Relaxed structures: Hg4ZnSe5

Films of Hg4ZnSe5 with (11-20) faces were cut to different thicknesses. Each has the bulk's composition, and bare surfaces. Indices refer to the conventional cell of the ordered crystal (R3m). On the cubic axes of the simpler crystal in which Zn and Hg aren't told apart, (11-20) is of the type {110}. The in-plane lattice was held at the bulk's, and all atoms relaxed.

Hg4ZnSe5 (R3m), relaxed in PBE (Quantum ESPRESSO):
{"group": "R3m", "cell": {"a": 4.35, "c": 53.506}, "sites": [["Hg", "3a", 0, 0, 0.2033], ["Hg", "3a", 0, 0, 0.3993], ["Hg", "3a", 0, 0, 0.8012], ["Hg", "3a", 0, 0, 0.9975], ["Se", "3a", 0, 0, 0.0478], ["Se", "3a", 0, 0, 0.2538], ["Se", "3a", 0, 0, 0.4496], ["Se", "3a", 0, 0, 0.6461], ["Se", "3a", 0, 0, 0.8515], ["Zn", "3a", 0, 0, 0.5998]]}

The (11-20) surface of Hg4ZnSe5 (R3m), 4.4 Å film, relaxed in PBE (Quantum ESPRESSO):
20
Lattice="18.0115 0.0001 0 -1.0508 7.4613 0 0 0 15.1776" pbc="T T F"
Se 11.823 0.204 6.243
Se 15.046 3.245 6.239
Se 7.551 4.615 6.234
Se 0.288 6.305 6.279
Se 4.219 1.641 6.535
Hg 14.199 0.907 7.199
Hg 17.417 3.962 7.177
Hg 9.922 5.327 7.198
Hg 6.666 2.355 7.297
Zn 2.438 6.88 7.26
Zn 2.964 3.149 7.918
Hg 6.141 6.085 7.88
Hg 17.942 0.231 8
Hg 10.447 1.597 7.979
Hg 13.673 4.638 7.978
Se 3.694 5.371 8.643
Se 8.077 0.884 8.944
Se 0.814 2.575 8.899
Se 11.297 3.934 8.935
Se 14.521 6.976 8.938

The (11-20) surface of Hg4ZnSe5 (R3m), 6.5 Å film, relaxed in PBE (Quantum ESPRESSO):
30
Lattice="18.0115 0.0001 0 -1.0508 7.4613 0 0 0 17.3551" pbc="T T F"
Se 11.696 0.343 6.286
Se 14.905 3.369 6.278
Se 7.344 4.814 6.294
Se 0.259 6.422 6.308
Se 4.056 1.725 6.564
Hg 14.186 0.903 6.909
Hg 17.373 4.021 6.858
Hg 9.838 5.364 6.906
Hg 6.561 2.396 6.958
Zn 2.497 6.866 7.121
Se 8.066 0.982 8.678
Hg 10.83 1.261 8.678
Se 0.738 2.583 8.678
Zn 3.221 2.78 8.678
Se 11.28 3.975 8.678
Hg 14.046 4.269 8.678
Se 3.686 5.387 8.678
Hg 6.467 5.779 8.678
Se 14.573 6.977 8.678
Hg -0.693 7.344 8.678
Zn 2.497 6.866 10.234
Hg 14.186 0.903 10.446
Hg 6.561 2.396 10.398
Hg 9.838 5.364 10.45
Hg 17.373 4.021 10.497
Se 4.056 1.725 10.791
Se 0.259 6.422 11.047
Se 11.696 0.343 11.069
Se 14.905 3.369 11.077
Se 7.344 4.814 11.061

The (11-20) surface of Hg4ZnSe5 (R3m), 8.7 Å film, relaxed in PBE (Quantum ESPRESSO):
40
Lattice="18.0115 0.0001 0 -1.0508 7.4613 0 0 0 19.5327" pbc="T T F"
Se 11.757 0.263 6.168
Se 15.056 3.276 6.164
Se 7.41 4.734 6.224
Se 0.31 6.311 6.225
Se 4.08 1.726 6.637
Hg 14.17 0.928 7.046
Hg -0.543 3.949 7.068
Hg 9.834 5.37 7.075
Hg 6.565 2.41 7.181
Zn 2.431 6.895 7.255
Hg 10.589 1.545 8.133
Hg 13.808 4.529 8.098
Hg 0.057 0.029 8.194
Hg 6.261 6.007 8.232
Zn 3.18 2.852 8.628
Se 11.263 4.031 8.831
Se 3.646 5.433 8.78
Se 14.466 7.018 8.837
Se 8.042 1.026 8.873
Se 0.732 2.549 8.888
Se 0.206 6.28 10.644
Se 11.788 0.3 10.702
Se 14.991 3.288 10.696
Se 7.517 4.757 10.66
Se 4.171 1.702 10.753
Zn 2.655 6.583 10.905
Hg 6.787 2.276 11.301
Hg -0.468 3.76 11.339
Hg 14.334 0.799 11.435
Hg 10.063 5.275 11.399
Zn 2.956 3.165 12.277
Hg 6.04 6.141 12.352
Hg -0.018 0.218 12.464
Hg 10.36 1.639 12.458
Hg 13.645 4.659 12.486
Se 3.555 5.457 12.895
Se 7.936 1.003 13.309
Se 0.835 2.581 13.308
Se 11.231 3.994 13.364
Se 14.531 7.006 13.368
